Relaxed structures: AsP3

In AsP3, one As atom in 12 was replaced by Sn or Sb. All runs used one cell of 48 atoms, in which the atoms and the lattice relaxed.

AsP3 (Cm), relaxed in optPBE-vdW (VASP):
{"group": "Cm", "cell": {"a": 11.183, "b": 3.401, "c": 5.894, "beta": 121.75}, "sites": [["As", "2a", 0.0108, 0, 0.0102], ["P", "2a", 0.3672, 0, 0.6968], ["P", "2a", 0.3685, 0.5, 0.2089], ["P", "2a", 0.4954, 0, 0.4995]]}

AsP3 (Cm), relaxed in r2SCAN+rVV10+SOC (our DFT code):
{"group": "Cm", "cell": {"a": 10.97, "b": 3.35, "c": 5.804, "beta": 121.91}, "sites": [["As", "2a", 0.0104, 0, 0.0099], ["P", "2a", 0.3668, 0, 0.6972], ["P", "2a", 0.3683, 0.5, 0.208], ["P", "2a", 0.4963, 0, 0.5003]]}

AsP3 (Cm), relaxed in HSE06+D3(BJ) (our DFT code):
{"group": "Cm", "cell": {"a": 9.96, "b": 3.311, "c": 5.735, "beta": 125.07}, "sites": [["As", "2a", 0.0212, 0, 0.0199], ["P", "2a", 0.0042, 0.5, 0.5086], ["P", "2a", 0.3567, 0, 0.6875], ["P", "2a", 0.3598, 0.5, 0.1993]]}

Sn substituting for As in AsP3 (Cm), 1 in 12, relaxed in r2SCAN+D3(BJ) (our DFT code):
48
Lattice="-10.4589 0 1.079 5.0194 0 9.2481 2.7197 10.1022 -5.1636" pbc="T T T"
P -4.479 8.423 -3.427
P 1.331 5.058 -2.578
P 1.292 8.434 -2.553
P -3.895 6.735 -2.025
P -0.602 5.089 -1.441
P -0.619 8.395 -1.405
P -5.822 3.362 -0.892
P -5.83 6.734 -0.889
As 0.088 3.383 0.015
As 0.127 6.731 0.063
As -5.098 1.684 0.604
As -5.112 5.047 0.599
As -5.103 8.415 0.603
P 3.273 8.419 0.671
P -1.976 3.354 1.199
P -1.958 6.714 1.165
Sn -10.117 0 1.267
P -2.045 0 1.258
P -7.199 1.68 1.737
P -7.199 5.054 1.742
P 3.864 6.732 2.069
P -1.427 1.668 2.61
P -1.389 5.044 2.586
P -1.405 8.384 2.572
P -6.616 0 3.138
P -6.615 3.367 3.138
P 1.909 3.368 3.195
P 1.917 6.74 3.192
P -3.322 5.013 3.723
P -3.323 8.363 3.672
P -3.339 1.707 3.758
P -8.549 0 4.274
As 2.636 1.687 4.688
As 2.627 5.055 4.683
As 2.641 8.418 4.689
As -2.625 0 5.214
As -2.592 3.372 5.227
As -2.631 6.719 5.178
P 5.763 6.748 5.283
P 0.553 1.683 5.835
P 0.54 5.048 5.827
P -4.678 3.388 6.328
P -4.696 0 6.368
P 1.154 0 7.231
P 1.144 3.37 7.232
P -4.125 1.718 7.735
P 4.416 1.739 7.756
P -0.786 0 8.361

Sn substituting for As in AsP3 (Cm), 1 in 12, relaxed in rVV10 (our DFT code):
48
Lattice="-10.5519 0 1.1642 5.0021 0 9.3773 2.7749 10.3043 -5.2707" pbc="T T T"
P -4.489 8.592 -3.446
P 1.363 5.163 -2.629
P 1.32 8.604 -2.603
P -3.905 6.866 -2.027
P -0.599 5.191 -1.472
P -0.617 8.563 -1.432
P -5.871 3.428 -0.88
P -5.872 6.869 -0.876
As 0.094 3.447 0.013
As 0.139 6.864 0.068
As -5.128 1.717 0.647
As -5.15 5.146 0.644
As -5.139 8.581 0.655
P 3.283 8.588 0.662
P -2.012 3.421 1.234
P -1.988 6.846 1.2
Sn -10.219 0 1.346
P -2.089 0 1.3
P -7.264 1.712 1.825
P -7.278 5.152 1.822
P 3.879 6.868 2.081
P -1.412 5.141 2.642
P -1.436 8.551 2.628
P -1.454 1.7 2.667
P -6.671 0 3.248
P -6.68 3.438 3.244
P 1.905 3.435 3.23
P 1.906 6.876 3.227
P -3.387 8.525 3.736
P -3.392 1.742 3.839
P -3.374 5.113 3.799
P -8.635 0 4.398
As 2.638 1.724 4.762
As 2.627 5.158 4.75
As 2.649 8.587 4.753
As -2.669 0 5.329
As -2.636 3.441 5.338
As -2.681 6.858 5.284
P 5.765 6.883 5.34
P 0.508 1.717 5.932
P 0.499 5.153 5.928
P -4.785 0 6.508
P -4.763 3.459 6.471
P 1.115 0 7.35
P 1.104 3.436 7.352
P 4.39 1.779 7.843
P -4.211 1.754 7.899
P -0.852 0 8.502

Sn substituting for As in AsP3 (Cm), 1 in 12, relaxed in optPBE-vdW (VASP):
48
Lattice="-10.7964 0 1.0182 5.2607 0 9.4959 2.7678 10.2752 -5.257" pbc="T T T"
P -4.642 8.563 -3.531
P 1.296 8.579 -2.607
P -4.049 6.849 -2.105
P -0.625 5.176 -1.48
P -0.644 8.539 -1.443
P -6.002 3.417 -0.955
P -6.014 6.85 -0.954
As 0.079 3.439 0.008
As 0.119 6.845 0.059
As -5.26 1.713 0.578
As -5.282 5.134 0.568
As -5.267 8.558 0.574
P 3.401 8.564 0.726
Sn -10.456 0 1.206
P -2.032 3.411 1.215
P -2.011 6.828 1.181
P -2.096 0 1.276
P -7.409 1.712 1.726
P -7.415 5.14 1.734
P 4 6.847 2.142
P -1.472 1.697 2.65
P -1.432 5.128 2.623
P -1.449 8.528 2.609
P -6.823 0 3.147
P -6.817 3.426 3.152
P 2.015 3.425 3.285
P 2.026 6.858 3.284
P -3.394 8.512 3.726
P -3.412 1.737 3.814
P -3.393 5.099 3.777
P -8.779 0 4.309
As 2.761 1.717 4.813
As 2.746 5.141 4.807
As 2.768 8.562 4.817
As -2.684 0 5.303
As -2.649 3.43 5.316
As -2.689 6.837 5.265
P 5.996 6.864 5.454
P 0.633 1.711 5.983
P 0.614 5.135 5.973
P -4.779 3.447 6.439
P -4.8 0 6.475
P 6.597 5.147 6.862
P 1.248 0 7.401
P 1.232 3.429 7.399
P -4.217 1.747 7.866
P 4.635 1.764 7.965
P -0.721 0 8.548

Sn substituting for As in AsP3 (Cm), 1 in 12, relaxed in r2SCAN+rVV10+SOC (our DFT code):
48
Lattice="-10.5307 0 1.0518 5.0832 0 9.2984 2.7238 10.1191 -5.1751" pbc="T T T"
P -4.522 8.435 -3.455
P 1.328 5.067 -2.586
P 1.29 8.448 -2.561
P -3.934 6.747 -2.047
P -0.608 5.098 -1.445
P -0.625 8.409 -1.41
P -5.858 3.367 -0.91
P -5.872 6.745 -0.907
As 0.085 3.39 0.014
As 0.124 6.742 0.062
As -5.135 1.687 0.592
As -5.15 5.056 0.584
As -5.14 8.429 0.587
P 3.304 8.433 0.687
Sn -10.19 0 1.239
P -1.985 3.36 1.198
P -1.967 6.725 1.164
P -2.051 0 1.258
P -7.246 1.684 1.72
P -7.243 5.063 1.729
P 3.898 6.743 2.086
P -1.434 1.671 2.614
P -1.396 5.052 2.589
P -1.411 8.398 2.575
P -6.663 0 3.124
P -6.658 3.372 3.128
P 1.935 3.374 3.216
P 1.949 6.752 3.213
P -3.332 5.021 3.73
P -3.331 8.378 3.681
P -3.349 1.711 3.765
P -8.596 0 4.268
As 2.667 1.69 4.71
As 2.657 5.063 4.707
As 2.672 8.432 4.715
As -2.634 0 5.223
As -2.6 3.377 5.237
As -2.639 6.729 5.189
P 5.822 6.759 5.321
P 0.581 1.686 5.862
P 0.564 5.056 5.852
P -4.69 3.394 6.339
P -4.709 0 6.379
P 1.186 0 7.262
P 1.174 3.376 7.261
P -4.135 1.721 7.75
P 4.476 1.741 7.804
P -0.759 0 8.395

Sn substituting for As in AsP3 (Cm), 1 in 12, relaxed in HSE06+D3(BJ) (our DFT code):
48
Lattice="-9.8892 0 1.2935 4.5182 0 8.8781 2.6855 9.9565 -5.0858" pbc="T T T"
P -4.177 8.309 -3.243
P 1.352 4.981 -2.516
P 1.325 8.312 -2.493
P -3.591 6.637 -1.859
P -0.574 5.017 -1.408
P -0.583 8.274 -1.374
P -5.521 3.315 -0.754
P -5.52 6.637 -0.751
As 0.127 3.329 0.032
As 0.17 6.633 0.087
P 3.03 8.295 0.549
As -4.779 1.658 0.728
As -4.789 4.973 0.726
As -4.781 8.294 0.734
P -1.922 3.308 1.195
P -1.907 6.619 1.158
P -2.013 0 1.255
Sn -9.552 0 1.477
P -6.863 1.648 1.843
P -6.865 4.98 1.84
P 3.626 6.637 1.943
P -1.361 1.645 2.593
P -1.333 4.975 2.57
P -1.352 8.263 2.56
P 1.683 3.319 3.042
P 1.682 6.641 3.038
P -6.258 0 3.241
P -6.277 3.319 3.227
P -3.281 8.234 3.608
P -3.269 1.683 3.712
P -3.26 4.94 3.678
P -8.199 0 4.327
As 2.423 1.662 4.526
As 2.415 4.983 4.518
As 2.425 8.298 4.52
P 5.282 6.649 4.987
As -2.559 6.627 5.118
As -2.54 0 5.157
As -2.515 3.324 5.172
P 0.345 1.662 5.635
P 0.338 4.976 5.633
P -4.593 3.337 6.244
P -4.601 0 6.286
P 0.937 0 7.023
P 0.94 3.319 7.029
P 3.923 1.722 7.4
P -4.037 1.694 7.646
P -1 0 8.128

Sb substituting for As in AsP3 (Cm), 1 in 12, relaxed in r2SCAN+D3(BJ) (our DFT code) (doubtful):
48
Lattice="-10.7668 0 0.897 5.343 0 9.3969 2.7119 10.0726 -5.147" pbc="T T T"
P -4.642 8.388 -3.507
P 1.317 5.043 -2.571
P 1.29 8.392 -2.545
P -4.053 6.708 -2.107
P -0.628 5.065 -1.454
P -0.644 8.382 -1.425
P -6.005 3.354 -0.996
P -6.004 6.718 -0.997
As 0.078 3.383 0.025
As 0.102 6.714 0.049
As -5.27 1.682 0.497
As -5.289 5.036 0.494
As -5.276 8.387 0.503
P 3.401 8.395 0.741
Sb -10.526 0 1.017
P -2.056 0 1.24
P -2.003 3.353 1.182
P -1.986 6.695 1.158
P -7.353 1.685 1.64
P -7.374 5.036 1.636
P 3.997 6.713 2.138
P -1.422 1.681 2.602
P -1.395 5.03 2.576
P -1.406 8.37 2.554
P -6.762 0 3.038
P -6.765 3.365 3.04
P 2.051 3.355 3.253
P 2.05 6.718 3.254
P -3.351 8.329 3.646
P -3.356 1.691 3.722
P -3.34 5.007 3.693
P -8.703 0 4.166
As 2.766 5.037 4.744
As 2.784 8.39 4.747
As 2.778 1.685 4.753
As -2.63 0 5.194
As -2.61 3.358 5.196
As -2.634 6.69 5.172
P 6.052 6.719 5.432
P 0.689 1.677 5.888
P 0.681 5.037 5.885
P -4.718 0 6.323
P -4.698 3.377 6.305
P 1.294 0 7.287
P 1.285 3.36 7.285
P -4.118 1.702 7.701
P 4.704 1.744 7.896
P -0.651 0 8.407

Sb substituting for As in AsP3 (Cm), 1 in 12, relaxed in rVV10 (our DFT code):
48
Lattice="-10.6161 0 1.124 5.0706 0 9.4029 2.7727 10.3018 -5.2634" pbc="T T T"
P -4.515 8.58 -3.455
P 1.365 5.159 -2.617
P 1.337 8.584 -2.59
P -3.93 6.859 -2.038
P -0.608 5.18 -1.478
P -0.622 8.573 -1.446
P -5.914 3.431 -0.907
P -5.909 6.87 -0.907
As 0.102 3.459 0.033
As 0.127 6.866 0.06
As -5.17 1.721 0.616
As -5.19 5.149 0.616
As -5.179 8.577 0.628
P 3.306 8.586 0.676
Sb -10.361 0 1.249
P -2.018 3.429 1.233
P -2 6.847 1.21
P -2.076 0 1.296
P -7.288 1.722 1.809
P -7.315 5.15 1.799
P 3.903 6.867 2.093
P -1.407 5.142 2.646
P -1.419 8.56 2.625
P -1.435 1.718 2.674
P -6.692 0 3.228
P -6.702 3.443 3.225
P 1.935 3.432 3.232
P 1.929 6.871 3.232
P -3.394 8.515 3.734
P -3.395 1.728 3.817
P -3.381 5.122 3.785
P -8.664 0 4.373
As 2.664 1.725 4.768
As 2.653 5.153 4.755
As 2.674 8.581 4.756
As -2.664 0 5.323
As -2.646 3.436 5.323
As -2.67 6.843 5.297
P 5.825 6.873 5.372
P 0.533 1.716 5.939
P 0.528 5.152 5.938
P -4.792 0 6.491
P -4.773 3.455 6.473
P 1.139 0 7.358
P 1.131 3.435 7.357
P -4.192 1.742 7.889
P 4.449 1.786 7.873
P -0.832 0 8.503

Sb substituting for As in AsP3 (Cm), 1 in 12, relaxed in optPBE-vdW (VASP):
48
Lattice="-11.1737 0 0.7826 5.6687 0 9.6839 2.7525 10.2336 -5.2332" pbc="T T T"
P -4.859 8.524 -3.637
P 1.295 8.525 -2.595
P -4.255 6.816 -2.218
P -0.655 5.145 -1.491
P -0.668 8.516 -1.463
P -6.235 3.408 -1.092
P -6.233 6.825 -1.092
As 0.073 3.438 0.022
As 0.094 6.821 0.045
As -5.484 1.709 0.434
As -5.501 5.116 0.432
As -5.488 8.522 0.441
P 3.551 8.53 0.811
Sb -10.934 0 0.903
P -2.054 3.406 1.196
P -2.04 6.804 1.173
P -2.1 0 1.256
P -7.612 1.71 1.596
P -7.632 5.116 1.592
P 4.161 6.821 2.228
P -1.458 1.709 2.639
P -1.434 5.11 2.609
P -1.44 8.504 2.588
P -7.002 0 3.015
P -7.008 3.417 3.015
P 2.188 3.408 3.359
P 2.186 6.826 3.359
P -3.407 5.089 3.742
P -3.411 8.467 3.7
P -3.421 1.717 3.77
P -8.971 0 4.156
As 2.934 1.712 4.891
As 2.92 5.117 4.882
As 2.938 8.525 4.884
As -2.678 0 5.276
As -2.659 3.412 5.278
As -2.68 6.796 5.255
P 6.367 6.828 5.647
P 0.798 1.704 6.044
P 0.789 5.117 6.042
P -4.81 0 6.424
P -4.792 3.43 6.406
P 6.987 5.124 7.06
P 1.418 0 7.463
P 1.409 3.413 7.461
P -4.192 1.73 7.822
P 5.01 1.767 8.151
P -0.556 0 8.598

Sb substituting for As in AsP3 (Cm), 1 in 12, relaxed in r2SCAN+rVV10+SOC (our DFT code):
48
Lattice="-10.962 0 0.7985 5.5348 0 9.5054 2.7136 10.0822 -5.152" pbc="T T T"
P -4.756 8.396 -3.57
P 1.28 8.4 -2.553
P -4.16 6.715 -2.167
P -0.642 5.07 -1.461
P -0.657 8.389 -1.433
P -6.115 3.358 -1.053
P -6.115 6.724 -1.054
As 0.069 3.388 0.021
As 0.092 6.721 0.045
As -5.38 1.684 0.443
As -5.397 5.041 0.44
As -5.384 8.396 0.449
P 3.482 8.403 0.783
Sb -10.73 0 0.916
P -2.071 0 1.234
P -2.018 3.356 1.175
P -2.003 6.702 1.151
P -7.47 1.686 1.582
P -7.488 5.041 1.579
P 4.084 6.72 2.183
P -1.415 8.378 2.55
P -1.433 1.683 2.599
P -1.407 5.035 2.572
P -6.873 0 2.983
P -6.874 3.367 2.985
P 2.134 3.358 3.3
P 2.133 6.724 3.301
P -3.364 8.338 3.646
P -3.371 1.693 3.719
P -3.356 5.012 3.691
P -8.817 0 4.114
As 2.864 1.686 4.802
As 2.851 5.041 4.793
As 2.868 8.399 4.796
As -2.643 0 5.193
As -2.622 3.361 5.197
As -2.645 6.695 5.173
P 6.231 6.726 5.528
P 0.769 1.679 5.935
P 0.76 5.041 5.933
P -4.735 0 6.322
P -4.716 3.38 6.303
P 6.841 5.047 6.925
P 1.378 0 7.337
P 1.37 3.363 7.335
P -4.129 1.704 7.702
P 4.885 1.744 7.999
P -0.571 0 8.458

Sb substituting for As in AsP3 (Cm), 1 in 12, relaxed in HSE06+D3(BJ) (our DFT code):
48
Lattice="-9.9067 0 1.262 4.5576 0 8.9166 2.6746 9.9496 -5.0893" pbc="T T T"
P -4.175 8.286 -3.253
P 1.352 4.979 -2.519
P 1.321 8.292 -2.488
P -3.594 6.618 -1.873
P -0.585 5.004 -1.423
P -0.595 8.281 -1.373
P -5.537 3.309 -0.782
P -5.535 6.641 -0.785
As 0.13 3.342 0.049
As 0.162 6.625 0.079
P 3.037 8.294 0.564
As -4.781 1.666 0.708
As -4.799 4.974 0.688
As -4.788 8.28 0.717
P -1.933 3.31 1.191
P -1.911 6.62 1.169
P -2.005 0 1.254
Sb -9.635 0 1.408
P -6.849 1.664 1.836
P -6.873 4.974 1.81
P 3.631 6.627 1.945
P -1.353 1.658 2.601
P -1.323 4.971 2.57
P -1.338 8.268 2.567
P 1.697 3.308 3.043
P 1.695 6.641 3.045
P -6.25 0 3.226
P -6.268 3.331 3.216
P -3.287 8.223 3.624
P -3.27 1.668 3.717
P -3.26 4.946 3.666
P -8.18 0 4.336
As 2.444 1.67 4.544
As 2.433 4.976 4.516
As 2.452 8.283 4.535
P 5.3 6.64 5.018
As -2.545 6.608 5.139
As -2.522 0 5.176
As -2.512 3.325 5.168
P 0.359 4.976 5.637
P 0.363 1.656 5.653
P -4.597 0 6.287
P -4.586 3.329 6.259
P 0.967 0 7.043
P 0.956 3.322 7.034
P 3.946 1.726 7.451
P -4.012 1.681 7.656
P -0.961 0 8.155
